Crystal record: Ag2CdGeSeTe3 (Aem2)

Ag2CdGeSeTe3 was modelled from Ag2CdGeSeTe3 (Cm) by rearranging the Se and Te atoms into a pattern of space group Cm.

The geometry is from r2SCAN (VASP, 500 eV cutoff) under symmetry constraints. Single-point runs followed with the hybrid HSE06 (VASP). Values from PBEsol (VASP) and the machine-learned potential PET-OMat-S follow a separate relaxation.

Computing times, on virtual CPUs of a shared AMD EPYC server
Method | k-points | One run
r2SCAN (VASP) | 4×4×3 | not given
r2SCAN (GPAW) | 4×4×3 | 25 min on 8 CPUs
PBEsol (VASP) | 4×4×3 | not given
OFR2 (VASP) | 4×4×3 | not given
CAM-B3LYP (VASP) | 2×2×2 | not given
HSE06 (VASP) | 2×2×2 | not given
PET-OMat-S | n/a | under 1 s on 1 CPU
One run is the wall time to compute the 16-atom cell from scratch, at fixed geometry with those k-points, plus any analysis of its bands, orbitals and charges, which differs between methods.

Spin-orbit coupling is left out of the properties listed below, though the crystal holds Te.

data_Ag2CdGeSeTe3
_symmetry_space_group_name_H-M 'Aem2'
_symmetry_Int_Tables_number 39
_cell_length_a 8.796
_cell_length_b 8.908
_cell_length_c 12.544
_cell_angle_alpha 90
_cell_angle_beta 90
_cell_angle_gamma 90
loop_
_atom_site_label
_atom_site_fract_x
_atom_site_fract_y
_atom_site_fract_z
Ge1 0.7416 0.25 0.4914
Se1 0.5226 0.25 0.3755
Te1 0.0178 0.25 0.8673
Ag1 0 0 0.2374
Ag2 0.5 0 0.2635
Cd1 0.259 0.25 0.4912
Te2 0.2603 0.0168 0.1179

Cd has 1 Se at 2.74 and 3 Te at 2.86 to 2.89 Å; Ge has 1 Se at 2.41 and 3 Te at 2.61 to 2.63 Å.

Band gap (eV): r2SCAN gives 0.04, HSE06 gives 0.54, PBEsol gives 0.00
Formation energy (eV/atom): r2SCAN gives −0.242, PBEsol gives −0.138, PET-OMat-S gives −0.211
Volume per atom (Å³): r2SCAN gives 30.71, PBEsol gives 29.79, PET-OMat-S gives 31.69
Bulk modulus (GPa): PET-OMat-S gives 39

The r2SCAN gap is so narrow that the bands may be crossed or inverted. CAM-B3LYP typically makes a semiconductor's gap 2.5 eV too wide. The hybrid CAM-B3LYP in the program VASP disagrees on the band gap, giving 2.92 eV.

At 0 K, PET-OMat-S finds no imaginary vibration at the zone centre.